Crystal record: MgCdZn2TeSe3 (Pm)

This crystal was derived from MgCdZn2Te4 (R3m; itself made from ZnTe by substitution) by replacing 75% of the Te by Se in an ordered pattern.

Method
HSE06: hybrid DFT (VASP), gave the structure
G0W0@r2SCAN: many-body GW (VASP), at the HSE06 geometry

Computing times, on virtual CPUs of a shared Intel Xeon server
Method | k-points | One run
HSE06 (VASP) | 3×2×1 | 5.5 min on 6 CPUs
r2SCAN (VASP) | 6×3×2 | 4.4 min on 8 CPUs
r2SCAN0 (VASP) | 3×2×1 | 2.9 min on 6 CPUs
G0W0@r2SCAN (VASP) | 3×2×1 | 19 min on 16 CPUs
evGW0@PBEsol (VASP) | 2×2×1 | 34 min on 16 CPUs
One run is the wall time to compute the 16-atom cell from scratch, at fixed geometry with those k-points, plus any analysis of its bands, orbitals and charges, which differs between methods. Semilocal runs correct the energies, forces and stresses of HSE06 (VASP) for a coarse k-mesh, and a single run's time leaves them out.

The G0W0@r2SCAN gap is rough, as its basis and k-mesh aren't fully converged. Spin-orbit coupling is left out of the properties listed below, though the crystal holds Te. The HSE06 k-mesh is coarse, which can put its gap about 0.1 eV off.

Properties
Band gap (eV): HSE06 gives 1.30, G0W0@r2SCAN gives 1.49
Formation energy (eV/atom): HSE06 gives −0.856
Volume per atom (Å³): HSE06 gives 26.85

In HSE06 the gap is direct in this ordered cell; the valence edge is mainly Te p; the conduction edge is mainly Zn s and Se s. The self-consistent evGW0@PBEsol in the program VASP gives a band gap of 1.25 eV. SOGGA typically makes a semiconductor's gap 1.2 eV too narrow. SOGGA in the program VASP disagrees on the band gap, giving 0.27 eV. PBEsol in the program VASP disagrees on the band gap, giving 0.29 eV.

Stability
At 0 K, the machine-learned potential PET-OMat-S+D3(BJ) finds no imaginary vibration in a supercell of 32 atoms. Its HSE06 energy of mixing from MgCdZn2Te4 and MgCdZn2Se4 in the R3m structure is +35 meV/atom.

Structure
The crystal is monoclinic (Pm). Its primitive cell in extended XYZ format, in Å:
16
Lattice="4.2233 0 0 0 -7.308 0.0069 0 2.4491 -13.9233" pbc="T T T"
Mg 0 0.129 -5.248
Mg 2.112 -3.783 -5.323
Zn 0 -4.855 -8.686
Zn 2.112 -1.204 -8.508
Zn 2.112 -6.09 -1.803
Zn 0 -2.431 -1.662
Cd 2.112 1.32 -12.237
Cd 0 -2.523 -12.313
Se 0 -4.868 -11.154
Se 0 0.05 -7.823
Se 2.112 -3.677 -7.893
Se 2.112 -6.102 -4.29
Se 0 -4.902 -1.031
Se 2.112 -1.186 -0.964
Te 2.112 -1.205 -11.14
Te 0 -2.424 -4.292